Relaxed structures: Ir8Rh4Co4Al15Ga

A second Ga atom was put on Al sites at different distances from the first, in Ga-doped Ir2RhCoAl4. All runs used one cell of 32 atoms, in which the atoms and the lattice relaxed.

Ir8Rh4Co4Al15Ga (R3m), relaxed in r2SCAN:
{"group": "R3m", "cell": {"a": 8.359, "c": 20.509}, "sites": [["Al", "3a", 0, 0, 0.123], ["Al", "3a", 0, 0, 0.6266], ["Al", "3a", 0, 0, 0.877], ["Al", "9b", 0.0001, 0.5, 0.3734], ["Al", "9b", 0.0011, 0.5005, 0.6264], ["Al", "9b", 0.1667, 0.3334, 0.2103], ["Al", "9b", 0.167, 0.3341, 0.4566], ["Co", "3a", 0, 0, 0], ["Co", "9b", 0.1667, 0.3334, 0.3333], ["Ga", "3a", 0, 0, 0.373], ["Ir", "3a", 0, 0, 0.2505], ["Ir", "3a", 0, 0, 0.749], ["Ir", "9b", 0.0007, 0.5004, 0.7491], ["Ir", "9b", 0.1667, 0.3334, 0.5844], ["Rh", "3a", 0, 0, 0.5002], ["Rh", "9b", 0.0002, 0.5001, 0.5]]}

Ir8Rh4Co4Al15Ga (R3m), relaxed in PBEsol:
{"group": "R3m", "cell": {"a": 8.347, "c": 20.476}, "sites": [["Al", "3a", 0, 0, 0.3772], ["Al", "3a", 0, 0, 0.6229], ["Al", "3a", 0, 0, 0.8732], ["Al", "9b", 0.0001, 0.5, 0.6229], ["Al", "9b", 0.0007, 0.5003, 0.3768], ["Al", "9b", 0.1667, 0.3334, 0.4601], ["Al", "9b", 0.1672, 0.3344, 0.2068], ["Co", "3a", 0, 0, 0.5], ["Co", "9b", 0.1668, 0.3336, 0.8333], ["Ga", "3a", 0, 0, 0.1272], ["Ir", "3a", 0, 0, 0.2498], ["Ir", "3a", 0, 0, 0.7507], ["Ir", "9b", 0, 0.5, 0.2493], ["Ir", "9b", 0.167, 0.3339, 0.0839], ["Rh", "3a", 0, 0, 0.9999], ["Rh", "9b", 0.1667, 0.3335, 0.3333]]}

Ir8Rh4Co4Al15Ga (R3m), relaxed in r2SCAN+SOC:
{"group": "R3m", "cell": {"a": 8.358, "c": 20.507}, "sites": [["Al", "3a", 0, 0, 0.3771], ["Al", "3a", 0, 0, 0.623], ["Al", "3a", 0, 0, 0.8734], ["Al", "9b", 0.0001, 0.5, 0.623], ["Al", "9b", 0.0007, 0.5004, 0.3767], ["Al", "9b", 0.1667, 0.3334, 0.46], ["Al", "9b", 0.1672, 0.3344, 0.2069], ["Co", "3a", 0, 0, 0.5], ["Co", "9b", 0.0002, 0.5001, 0.5], ["Ga", "3a", 0, 0, 0.127], ["Ir", "3a", 0, 0, 0.2496], ["Ir", "3a", 0, 0, 0.751], ["Ir", "9b", 0.0001, 0.5, 0.249], ["Ir", "9b", 0.167, 0.334, 0.0842], ["Rh", "3a", 0, 0, 0.9998], ["Rh", "9b", 0.1667, 0.3335, 0.3333]]}

Ir4Rh2Co2Al7Ga (C2/m), close pair, relaxed in r2SCAN:
{"group": "C2/m", "cell": {"a": 14.486, "b": 8.362, "c": 8.372, "beta": 125.2}, "sites": [["Al", "4i", 0.1233, 0, 0.1202], ["Al", "4i", 0.1263, 0, 0.63], ["Al", "4i", 0.127, 0.5, 0.6311], ["Al", "8j", 0.1231, 0.2494, 0.3698], ["Al", "8j", 0.1267, 0.2491, 0.8793], ["Co", "4g", 0, 0.25, 0], ["Co", "4i", 0.2499, 0, 0.9999], ["Ga", "4i", 0.124, 0.5, 0.1198], ["Ir", "4i", 0.0007, 0.5, 0.7514], ["Ir", "4i", 0.001, 0, 0.7531], ["Ir", "8j", 0.2493, 0.2494, 0.2473], ["Rh", "4h", 0, 0.2498, 0.5], ["Rh", "4i", 0.2497, 0, 0.4994]]}

Ir4Rh2Co2Al7Ga (C2/m), close pair, relaxed in PBEsol:
{"group": "C2/m", "cell": {"a": 14.465, "b": 8.35, "c": 8.359, "beta": 125.2}, "sites": [["Al", "4i", 0.1232, 0, 0.6197], ["Al", "4i", 0.1264, 0, 0.1304], ["Al", "4i", 0.1271, 0.5, 0.1315], ["Al", "8j", 0.123, 0.2495, 0.8694], ["Al", "8j", 0.1268, 0.2492, 0.3797], ["Co", "4h", 0, 0.2506, 0.5], ["Co", "4i", 0.25, 0.5, 0.5002], ["Ga", "4i", 0.1239, 0.5, 0.6193], ["Ir", "4i", 0.0004, 0.5, 0.2505], ["Ir", "4i", 0.0008, 0, 0.2523], ["Ir", "8j", 0.2496, 0.2495, 0.7481], ["Rh", "4g", 0, 0.2498, 0], ["Rh", "4i", 0.2498, 0, 0.9995]]}

Ir4Rh2Co2Al7Ga (Cm), middle pair, relaxed in r2SCAN:
{"group": "Cm", "cell": {"a": 14.488, "b": 8.364, "c": 8.371, "beta": 125.22}, "sites": [["Al", "2a", 0.1223, 0, 0.3681], ["Al", "2a", 0.1237, 0.5, 0.37], ["Al", "2a", 0.126, 0, 0.8795], ["Al", "2a", 0.1274, 0.5, 0.8804], ["Al", "2a", 0.3734, 0.5, 0.1202], ["Al", "2a", 0.3769, 0.5, 0.6308], ["Al", "4b", 0.1234, 0.25, 0.1201], ["Al", "4b", 0.1269, 0.25, 0.6309], ["Al", "4b", 0.373, 0.2511, 0.369], ["Al", "4b", 0.3766, 0.2517, 0.8798], ["Co", "2a", 0.0002, 0.5, 0.0004], ["Co", "2a", 0.4999, 0.5, 0.9999], ["Co", "4b", 0.25, 0.2502, 0], ["Ga", "2a", 0.373, 0, 0.119], ["Ga", "2a", 0.3776, 0, 0.6328], ["Ir", "2a", 0.2485, 0, 0.2468], ["Ir", "2a", 0.249, 0.5, 0.2469], ["Ir", "2a", 0.25, 0, 0.7516], ["Ir", "2a", 0.2511, 0.5, 0.7531], ["Ir", "4b", 0.0013, 0.2492, 0.7534], ["Ir", "4b", 0.4992, 0.2506, 0.2471], ["Rh", "2a", 0.0004, 0.5, 0.5003], ["Rh", "2a", 0.4998, 0.5, 0.4998], ["Rh", "4b", 0.2498, 0.2505, 0.4997]]}

Ir4Rh2Co2Al7Ga (Cm), middle pair, relaxed in PBEsol:
{"group": "Cm", "cell": {"a": 14.468, "b": 8.352, "c": 8.358, "beta": 125.22}, "sites": [["Al", "2a", 0.1222, 0, 0.3677], ["Al", "2a", 0.1235, 0.5, 0.3696], ["Al", "2a", 0.1261, 0, 0.88], ["Al", "2a", 0.1275, 0.5, 0.8808], ["Al", "2a", 0.3732, 0.5, 0.1198], ["Al", "2a", 0.3771, 0.5, 0.6312], ["Al", "4b", 0.1233, 0.25, 0.1197], ["Al", "4b", 0.1271, 0.25, 0.6313], ["Al", "4b", 0.3729, 0.2511, 0.3687], ["Al", "4b", 0.3767, 0.2517, 0.8802], ["Co", "2a", 0.4999, 0.5, 0.9999], ["Co", "2a", 0.5, 0, 0.0002], ["Co", "4b", 0.2501, 0.2499, 0.0001], ["Ga", "2a", 0.3728, 0, 0.1185], ["Ga", "2a", 0.3778, 0, 0.6332], ["Ir", "2a", 0.249, 0, 0.2479], ["Ir", "2a", 0.2492, 0.5, 0.2477], ["Ir", "2a", 0.2497, 0, 0.7507], ["Ir", "2a", 0.2507, 0.5, 0.7522], ["Ir", "4b", 0.001, 0.2493, 0.7524], ["Ir", "4b", 0.4995, 0.2504, 0.248], ["Rh", "2a", 0.0003, 0.5, 0.5002], ["Rh", "2a", 0.4999, 0.5, 0.4998], ["Rh", "4b", 0.2499, 0.2504, 0.4998]]}

Ir4Rh2Co2Al7Ga (R-3m), far pair, relaxed in r2SCAN:
{"group": "R-3m", "cell": {"a": 8.363, "c": 20.523}, "sites": [["Al", "6c", 0, 0, 0.377], ["Al", "18h", 0.0007, 0.5003, 0.3767], ["Al", "18h", 0.001, 0.5005, 0.1264], ["Co", "3b", 0, 0, 0.5], ["Co", "9d", 0, 0.5, 0.5], ["Ga", "6c", 0, 0, 0.127], ["Ir", "6c", 0, 0, 0.2495], ["Ir", "18h", 0.0008, 0.5004, 0.2491], ["Rh", "3a", 0, 0, 0], ["Rh", "9e", 0, 0.5, 0]]}

Ir4Rh2Co2Al7Ga (R-3m), far pair, relaxed in PBEsol:
{"group": "R-3m", "cell": {"a": 8.35, "c": 20.491}, "sites": [["Al", "6c", 0, 0, 0.3772], ["Al", "18h", 0.0006, 0.5003, 0.3768], ["Al", "18h", 0.001, 0.5005, 0.1266], ["Co", "3b", 0, 0, 0.5], ["Co", "9d", 0, 0.5, 0.5], ["Ga", "6c", 0, 0, 0.1272], ["Ir", "6c", 0, 0, 0.2498], ["Ir", "18h", 0.0006, 0.5003, 0.2494], ["Rh", "3a", 0, 0, 0], ["Rh", "9e", 0, 0.5, 0]]}

Ir4Rh2Co2Al7Ga (R-3m), far pair, relaxed in r2SCAN+SOC:
{"group": "R-3m", "cell": {"a": 8.362, "c": 20.521}, "sites": [["Al", "6c", 0, 0, 0.377], ["Al", "18h", 0.0007, 0.5003, 0.3767], ["Al", "18h", 0.001, 0.5005, 0.1264], ["Co", "3b", 0, 0, 0.5], ["Co", "9d", 0, 0.5, 0.5], ["Ga", "6c", 0, 0, 0.127], ["Ir", "6c", 0, 0, 0.2495], ["Ir", "18h", 0.0008, 0.5004, 0.2491], ["Rh", "3a", 0, 0, 0], ["Rh", "9e", 0, 0.5, 0]]}
